Mn3NiAs2O9 (C2)

The starting structure is that of CuZn3P2O9 (C2/m), with Zn replaced by Mn, Cu replaced by Ni, and P replaced by As.

VASP relaxed the atoms and the lattice in PBE+U, with PBE PAW potentials (O, Mn_pv, Ni_pv, As), a 520 eV cutoff, Gaussian smearing of 0.05 eV, U = 3.9 eV on Mn d, U = 6.2 eV on Ni d and 4×4×3 k-points along the computed cell's own vectors. r2SCAN was run once at that geometry, with no U, from the same starting spins. The spins are collinear and spin–orbit coupling is left out, so no moment has an orbital part. An atom's moment is the part within a sphere round it, so the atoms' moments needn't add up to the cell's. In a test, such moments on V to Ni lay typically 0.2 to 0.4 μB from measured ordered moments. In a test, a search of spin orders like the one below ended with antiparallel spins for three in four known antiferromagnets, and with parallel ones for seven in eight ferromagnets.

Computing times, on virtual CPUs of a shared Intel Xeon server
Method | k-points | Work | Runs | Total CPU time
PBE+U (VASP) | 4×4×3 | 1 cell of 30 atoms, relaxed | 23 | 29 h
r2SCAN (VASP) | 4×4×3 | 1 cell of 30 atoms, fixed geometry | 1 | 3.2 h
A total includes any relaxation, mostly from another method's geometry, and further runs for band edges, spin states, other properties or references, whose cells and meshes can differ.

A machine-learned potential finds that the relaxed structure, once disturbed, distorts and gains about 12 meV per atom or more. The PBE+U formation energy is against the pure elements, each relaxed by the same method but with no U on Mn or Ni. It includes the fitted corrections of Wang et al. (2021) that the Materials Project uses: −0.687 eV for each O, −1.668 eV for each Mn and −2.541 eV for each Ni. In a test on known compounds, such values lay typically 0.05 eV per atom from measured enthalpies, and over 0.18 in one case of ten. It doesn't show whether the crystal is stable against other compounds.

Net spin moment of the 30-atom cell: PBE+U gives 0.00 μB, r2SCAN gives 0.00 μB
Formation energy: PBE+U gives −1.830 eV/atom
Volume: PBE+U gives 13.14 Å³ per atom

In PBE+U the state given has antiparallel spins that cancel, and a gap at the computed k-points. Its spins started with sizes of 5 μB on Mn and 3 μB on Ni. The crystal was first relaxed from a start with parallel spins, and two other patterns of signs were then tried at that geometry. The lower lay 27 meV per atom of Mn or Ni below the first state, so it was relaxed in its turn and is the one given. The first had parallel spins, with a net moment of 34.00 μB for this cell. An order that wasn't tried may lie lower. The relaxation kept the symmetry of the atoms and their starting spins. Any distortions of under 0.02 Å were then averaged out. The crystal started in the space group C2/m and ended in C2. That change may belong to this one state at 0 K, and need not be seen in a sample.

The crystal is monoclinic (C2). Its 30-atom cell in JSON:
{"lattice_angstrom": [[5.3193, -4.2394, 0.0275], [5.3193, 4.2394, 0.0275], [-5.2398, 0.0, 8.7162]], "species": ["O", "O", "O", "O", "O", "O", "O", "O", "O", "O", "O", "O", "O", "O", "O", "O", "O", "O", "Mn", "Mn", "Mn", "Mn", "Mn", "Mn", "Ni", "Ni", "As", "As", "As", "As"], "fractional": [[0.1476, 0.8524, 0.0], [0.7904, 0.2096, 0.0], [0.8472, 0.7308, 0.6973], [0.2692, 0.1528, 0.3027], [0.7576, 0.4274, 0.4135], [0.4596, 0.7807, 0.4447], [0.2193, 0.5404, 0.5553], [0.5726, 0.2424, 0.5865], [0.8751, 0.8573, 0.484], [0.1427, 0.1249, 0.516], [0.6021, 0.631, 0.1867], [0.369, 0.3979, 0.8133], [0.0501, 0.6772, 0.2454], [0.7251, 0.0312, 0.2448], [0.9688, 0.2749, 0.7552], [0.3228, 0.9499, 0.7546], [0.7164, 0.6849, 0.9745], [0.3151, 0.2836, 0.0255], [0.2964, 0.7907, 0.2035], [0.6513, 0.299, 0.1675], [0.701, 0.3487, 0.8325], [0.2093, 0.7036, 0.7965], [0.1188, 0.1943, 0.0982], [0.8057, 0.8812, 0.9018], [0.1946, 0.8054, 0.5], [0.8225, 0.1775, 0.5], [0.7296, 0.701, 0.5066], [0.299, 0.2704, 0.4934], [0.7796, 0.7586, 0.1716], [0.2414, 0.2204, 0.8284]]}

Spin moments in μB, in the same order of atoms:
PBE+U: 0.00 0.00 −0.03 0.03 −0.04 0.02 0.02 0.00 0.00 0.01 −0.01 0.00 0.04 −0.03 −0.01 0.01 0.00 0.00 4.62 −4.60 4.59 −4.61 4.55 −4.55 1.81 −1.82 −0.01 0.01 0.00 0.00
r2SCAN: 0.00 0.00 −0.06 0.05 −0.06 0.04 0.02 −0.01 0.00 0.01 −0.01 0.01 0.06 −0.05 −0.02 0.01 −0.01 0.01 4.53 −4.50 4.49 −4.53 4.44 −4.44 1.71 −1.71 −0.01 0.02 0.00 0.00